Relaxed structures: TiIrAs

In TiIrAs, every Ti atom was replaced by Zr or Hf. Each began in the structure of TiIrAs, and the atoms and the lattice relaxed within its symmetry.

TiIrAs (F-43m), relaxed in WC (ABINIT):
{"group": "F-43m", "cell": {"a": 5.887}, "sites": [["As", "4b", 0, 0, 0.5], ["Ir", "4c", 0.25, 0.25, 0.25], ["Ti", "4a", 0, 0, 0]]}

TiIrAs (F-43m), relaxed in MS0 (VASP):
{"group": "F-43m", "cell": {"a": 5.881}, "sites": [["As", "4b", 0, 0, 0.5], ["Ir", "4c", 0.25, 0.25, 0.25], ["Ti", "4a", 0, 0, 0]]}

TiIrAs (F-43m), relaxed in HSE12s (VASP):
{"group": "F-43m", "cell": {"a": 5.854}, "sites": [["As", "4b", 0, 0, 0.5], ["Ir", "4c", 0.25, 0.25, 0.25], ["Ti", "4a", 0, 0, 0]]}

ZrIrAs (F-43m), relaxed in WC (ABINIT):
{"group": "F-43m", "cell": {"a": 6.1}, "sites": [["As", "4b", 0, 0, 0.5], ["Ir", "4c", 0.25, 0.25, 0.25], ["Zr", "4a", 0, 0, 0]]}

ZrIrAs (F-43m), relaxed in MS0 (VASP):
{"group": "F-43m", "cell": {"a": 6.092}, "sites": [["As", "4b", 0, 0, 0.5], ["Ir", "4c", 0.25, 0.25, 0.25], ["Zr", "4a", 0, 0, 0]]}

ZrIrAs (F-43m), relaxed in HSE12s (VASP):
{"group": "F-43m", "cell": {"a": 6.081}, "sites": [["As", "4b", 0, 0, 0.5], ["Ir", "4c", 0.25, 0.25, 0.25], ["Zr", "4a", 0, 0, 0]]}

HfIrAs (F-43m), relaxed in WC (ABINIT):
{"group": "F-43m", "cell": {"a": 6.079}, "sites": [["As", "4b", 0, 0, 0.5], ["Hf", "4a", 0, 0, 0], ["Ir", "4c", 0.25, 0.25, 0.25]]}

HfIrAs (F-43m), relaxed in MS0 (VASP):
{"group": "F-43m", "cell": {"a": 6.051}, "sites": [["As", "4b", 0, 0, 0.5], ["Hf", "4a", 0, 0, 0], ["Ir", "4c", 0.25, 0.25, 0.25]]}

HfIrAs (F-43m), relaxed in HSE12s (VASP):
{"group": "F-43m", "cell": {"a": 6.042}, "sites": [["As", "4b", 0, 0, 0.5], ["Hf", "4a", 0, 0, 0], ["Ir", "4c", 0.25, 0.25, 0.25]]}

HfIrAs (F-43m), relaxed in HSE06 (VASP):
{"group": "F-43m", "cell": {"a": 6.06}, "sites": [["As", "4b", 0, 0, 0.5], ["Hf", "4a", 0, 0, 0], ["Ir", "4c", 0.25, 0.25, 0.25]]}

ZrIrAs (F-43m), held on the lattice of TiIrAs, relaxed in r2SCAN (VASP):
{"group": "F-43m", "cell": {"a": 5.905}, "sites": [["As", "4b", 0, 0, 0.5], ["Ir", "4c", 0.25, 0.25, 0.25], ["Zr", "4a", 0, 0, 0]]}

ZrIrAs (F-43m), held on the lattice of TiIrAs, relaxed in PBEsol (Quantum ESPRESSO):
{"group": "F-43m", "cell": {"a": 5.878}, "sites": [["As", "4b", 0, 0, 0.5], ["Ir", "4c", 0.25, 0.25, 0.25], ["Zr", "4a", 0, 0, 0]]}

ZrIrAs (F-43m), held on the lattice of TiIrAs, relaxed in WC (ABINIT):
{"group": "F-43m", "cell": {"a": 5.887}, "sites": [["As", "4b", 0, 0, 0.5], ["Ir", "4c", 0.25, 0.25, 0.25], ["Zr", "4a", 0, 0, 0]]}

ZrIrAs (F-43m), held on the lattice of TiIrAs, relaxed in MS0 (VASP):
{"group": "F-43m", "cell": {"a": 5.881}, "sites": [["As", "4b", 0, 0, 0.5], ["Ir", "4c", 0.25, 0.25, 0.25], ["Zr", "4a", 0, 0, 0]]}

ZrIrAs (F-43m), held on the lattice of TiIrAs, relaxed in SCAN (GPAW):
{"group": "F-43m", "cell": {"a": 5.854}, "sites": [["As", "4b", 0, 0, 0.5], ["Ir", "4c", 0.25, 0.25, 0.25], ["Zr", "4a", 0, 0, 0]]}

ZrIrAs (F-43m), held on the lattice of TiIrAs, relaxed in HSE12s (VASP):
{"group": "F-43m", "cell": {"a": 5.854}, "sites": [["As", "4b", 0, 0, 0.5], ["Ir", "4c", 0.25, 0.25, 0.25], ["Zr", "4a", 0, 0, 0]]}

ZrIrAs (F-43m), held on the lattice of TiIrAs, relaxed in HSE06 (VASP):
{"group": "F-43m", "cell": {"a": 5.873}, "sites": [["As", "4b", 0, 0, 0.5], ["Ir", "4c", 0.25, 0.25, 0.25], ["Zr", "4a", 0, 0, 0]]}
